Crystal record: V6PdSb (Pm-3)

This crystal was modelled from Ti6PdSb (Pm-3) by replacing Ti by V.

Structure relaxed by r2SCAN in our DFT code. Also run on that structure: the hybrid HSE06 (our DFT code). Relaxed separately: PBEsol (our DFT code).

Computing times, on virtual CPUs of a shared AMD EPYC server
Method | k-points | One run
r2SCAN (our DFT code) | 7×7×7 | 36 s on 1 CPU
PBEsol (our DFT code) | 7×7×7 | 28 s on 1 CPU
r2SCAN-L (VASP) | 7×7×7 | not given
rSCAN (GPAW) | 7×7×7 | not given
HSE06 (our DFT code) | 6×6×6 | 59 s on 8 CPUs
One run is the wall time to compute the 8-atom cell from scratch, at fixed geometry with those k-points, plus any analysis of its bands, orbitals and charges, which differs between methods.

r2SCAN tends to overstate a metal's moments. HSE06 tends to make a metal's bands too wide and its moments too large, so a GGA is often nearer to measurement. The density of states is a broadened average over interpolated bands, and can be 20% or more from the value at the Fermi level itself. The spins were started parallel, and another order may lie lower.

The crystal is cubic (Pm-3). Its primitive cell in JSON:
{"lattice_angstrom": [[4.8578, 0.0, 0.0], [0.0, 4.8578, 0.0], [0.0, 0.0, 4.8578]], "species": ["V", "V", "V", "V", "V", "V", "Pd", "Sb"], "fractional": [[0.2439, 0.0, 0.5], [0.7561, 0.0, 0.5], [0.5, 0.2439, 0.0], [0.5, 0.7561, 0.0], [0.0, 0.5, 0.2439], [0.0, 0.5, 0.7561], [0.0, 0.0, 0.0], [0.5, 0.5, 0.5]]}

Property | Method and value
Formation energy (eV/atom) | r2SCAN gives −0.149, PBEsol gives −0.143
Spin moment per atom (μB) | r2SCAN gives 0.41, HSE06 gives 0.59, PBEsol gives 0.11
Volume per atom (Å³) | r2SCAN gives 14.33, PBEsol gives 14.00
Bulk modulus (GPa) | PBEsol gives 196
Density of states at E_F (states/eV per atom) | r2SCAN gives 1.00, HSE06 gives 0.46, PBEsol gives 1.70
Shear modulus (GPa) | PBEsol gives 52

It has no band gap in r2SCAN, and the states at the Fermi level are mainly V d. It has none in HSE06 either. In ABINIT, PBEsol converged to another spin state. The machine-learned potential MACE-MPA-0 disagrees on the bulk modulus, giving 139 GPa.

At 0 K, PBEsol finds no imaginary vibration at the zone centre.